Relaxed structures: HfRe3S4Te4

One point defect at a time was put into HfRe3S4Te4: S vacancy (next to 1 Hf and 2 Re); Te-on-Re antisite; Hf interstitial. The perfect cell has 24 atoms. Its lattice was held, and the atoms relaxed.

A neutral S vacancy (next to 1 Hf and 2 Re) in HfRe3S4Te4 (R3m), 24-atom cell, relaxed in r2SCAN:
23
Lattice="3.5228 6.1016 0 7.0455 0 0 3.5228 2.0339 -12.9404" pbc="T T T"
Te 10.607 6.079 -12.277
S 5.37 3.064 -12.166
S 7.077 6.021 -12.166
Hf 3.396 2.107 -11.136
S 7.02 4.083 -8.895
Te 8.761 7.145 -8.761
Te 10.516 4.077 -8.742
Te 12.296 7.159 -8.742
Re 5.636 3.274 -7.196
Re 8.383 3.295 -7.17
Re 7.028 5.685 -7.196
Te 3.497 2.049 -5.842
S 7.01 1.952 -5.764
S 8.86 5.156 -5.764
S 5.234 5.114 -5.739
Hf 7.08 4.048 -4.568
S 10.619 6.072 -2.373
Te 8.869 3.015 -2.271
Te 5.338 3.014 -2.175
Te 7.105 6.073 -2.175
Re 7.059 1.532 -0.651
Re 4.951 5.277 -0.657
Re 9.248 5.324 -0.651

A neutral S vacancy (next to 1 Hf and 2 Re) in HfRe3S4Te4 (R3m), 24-atom cell, relaxed in PBEsol:
23
Lattice="3.4826 6.0321 0 6.9653 0 0 3.4826 2.0107 -12.7391" pbc="T T T"
Te 10.482 6.012 -12.074
S 5.328 3.048 -11.967
S 6.99 5.926 -11.967
Hf 3.334 2.097 -10.959
S 6.948 4.031 -8.775
Te 8.656 7.067 -8.651
Te 10.409 4.047 -8.61
Te 12.148 7.059 -8.61
Re 5.573 3.233 -7.069
Re 6.951 5.622 -7.069
Re 8.305 3.248 -7.05
S 6.936 1.891 -5.672
Te 3.463 2.022 -5.721
S 8.796 5.112 -5.672
S 5.144 5.073 -5.639
Hf 7.002 4 -4.493
S 10.487 6.01 -2.364
Te 5.264 2.982 -2.16
Te 8.781 2.973 -2.245
Te 7.014 6.015 -2.16
Re 6.985 1.535 -0.643
Re 4.889 5.22 -0.638
Re 9.128 5.248 -0.643

A neutral Te-on-Re antisite in HfRe3S4Te4 (R3m), 24-atom cell, relaxed in r2SCAN:
24
Lattice="3.5228 6.1016 0 7.0455 0 0 3.5228 2.0339 -12.9404" pbc="T T T"
Te 10.558 6.108 -12.259
S 5.401 3.112 -12.22
S 7.051 5.97 -12.22
S 8.798 3.056 -12.127
Hf 3.633 1.97 -11.03
S 6.799 4.21 -9.111
Te 10.827 4.118 -8.976
Te 12.416 6.87 -8.976
Te 8.936 7.044 -8.666
Te 8.563 3.192 -7.445
Re 5.717 3.29 -7.179
Re 7.055 5.607 -7.179
Te 3.639 1.967 -5.826
S 5.117 5.181 -5.836
S 6.881 1.995 -5.435
S 8.759 5.246 -5.435
Hf 6.827 4.194 -4.472
S 10.552 6.111 -2.367
Te 5.242 3.06 -2.171
Te 8.76 3.078 -2.219
Te 7.017 6.134 -2.171
Re 7.049 1.602 -0.657
Re 4.883 5.317 -0.653
Re 9.183 5.298 -0.657

A neutral Te-on-Re antisite in HfRe3S4Te4 (R3m), 24-atom cell, relaxed in PBEsol:
24
Lattice="3.4826 6.0321 0 6.9653 0 0 3.4826 2.0107 -12.7391" pbc="T T T"
S 5.363 3.095 -12.04
S 6.967 5.873 -12.04
Te 10.432 6.041 -12.047
S 8.652 3.047 -11.938
Hf 3.576 1.957 -10.869
S 6.709 4.169 -8.972
Te 10.713 4.074 -8.842
Te 12.276 6.782 -8.842
Te 8.833 6.965 -8.557
Te 8.453 3.162 -7.273
Re 5.65 3.223 -7.046
Re 6.999 5.56 -7.046
S 5.037 5.135 -5.761
Te 3.631 1.925 -5.672
S 6.799 1.908 -5.33
S 8.713 5.222 -5.33
Hf 6.765 4.137 -4.423
S 10.427 6.044 -2.362
Te 5.17 3.017 -2.163
Te 8.655 3.046 -2.215
Te 6.938 6.079 -2.163
Re 6.958 1.592 -0.644
Re 9.066 5.242 -0.644
Re 4.833 5.252 -0.65

A neutral Hf interstitial in HfRe3S4Te4 (R3m), 24-atom cell, relaxed in r2SCAN:
25
Lattice="3.5228 6.1016 0 7.0455 0 0 3.5228 2.0339 -12.9404" pbc="T T T"
Te 10.568 6.1 -12.321
S 5.388 3.148 -12.195
S 8.703 3.148 -12.195
S 7.046 6.012 -12.166
Hf 3.523 2.05 -11.011
Hf 7.046 2.187 -10.5
S 7.046 4.113 -8.879
Te 8.759 7.083 -8.777
Te 12.377 7.083 -8.777
Te 10.568 4.095 -8.718
Re 5.659 3.234 -7.184
Re 8.432 3.234 -7.184
Re 7.046 5.627 -7.118
S 7.046 1.858 -5.822
Te 3.523 2.008 -5.824
S 5.19 5.079 -5.762
S 8.901 5.079 -5.762
Hf 7.046 3.978 -4.646
Te 7.046 6.095 -2.266
S 10.568 6.111 -2.313
Te 5.284 3.051 -2.247
Te 8.807 3.051 -2.247
Re 7.046 1.622 -0.616
Re 4.915 5.319 -0.618
Re 9.176 5.319 -0.618

A neutral Hf interstitial in HfRe3S4Te4 (R3m), 24-atom cell, relaxed in PBEsol:
25
Lattice="3.4826 6.0321 0 6.9653 0 0 3.4826 2.0107 -12.7391" pbc="T T T"
Te 10.448 6.012 -12.121
S 5.347 3.147 -12.024
S 8.584 3.147 -12.024
S 6.965 5.913 -11.973
Hf 3.483 2.035 -10.841
Hf 6.965 2.174 -10.353
S 6.965 4.089 -8.755
Te 10.448 4.059 -8.589
Te 8.655 6.989 -8.622
Te 12.241 6.989 -8.622
Re 5.59 3.191 -7.065
Re 8.341 3.191 -7.065
Re 6.965 5.569 -6.979
S 6.965 1.801 -5.726
Te 3.483 1.993 -5.694
S 5.096 5.03 -5.659
S 8.835 5.03 -5.659
Hf 6.965 3.931 -4.556
Te 6.965 6.026 -2.25
S 10.448 6.025 -2.315
Te 5.209 3.014 -2.232
Te 8.722 3.014 -2.232
Re 6.965 1.604 -0.623
Re 4.865 5.253 -0.603
Re 9.065 5.253 -0.603
